Relaxed structures: LaYAl2O6

In LaYAl2O6, one Y atom in 4 was replaced by Sr or Hf. All runs used one cell of 40 atoms, in which the atoms and the lattice relaxed.

Sr substituting for Y in LaYAl2O6 (R32), 1 in 4, relaxed in PBEsol (VASP):
{"group": "R32", "cell": {"a": 10.644, "c": 12.881}, "sites": [["Al", "6c", 0, 0, 0.2506], ["Al", "18f", 0.001, 0.5003, 0.2499], ["La", "3b", 0, 0, 0.5], ["La", "9e", 0, 0.5003, 0.5], ["O", "9d", 0, 0.2833, 0], ["O", "9d", 0, 0.7687, 0], ["O", "9e", 0, 0.226, 0.5], ["O", "9e", 0, 0.7288, 0.5], ["O", "18f", 0.0502, 0.8851, 0.6654], ["O", "18f", 0.0631, 0.1712, 0.1712], ["Sr", "3a", 0, 0, 0], ["Y", "9d", 0, 0.5037, 0]]}

Hf substituting for Y in LaYAl2O6 (R32), 1 in 4, spin-polarized, relaxed in PBEsol (VASP):
{"group": "R32", "cell": {"a": 10.584, "c": 12.875}, "sites": [["Al", "6c", 0, 0, 0.2498], ["Al", "18f", 0.0013, 0.4999, 0.7506], ["Hf", "3a", 0, 0, 0], ["La", "3b", 0, 0, 0.5], ["La", "9e", 0, 0.4992, 0.5], ["O", "9d", 0, 0.2847, 0], ["O", "9d", 0, 0.7974, 0], ["O", "9e", 0, 0.2271, 0.5], ["O", "9e", 0, 0.7249, 0.5], ["O", "18f", 0.0491, 0.8807, 0.6667], ["O", "18f", 0.0588, 0.1649, 0.1658], ["Y", "9d", 0, 0.498, 0]]}
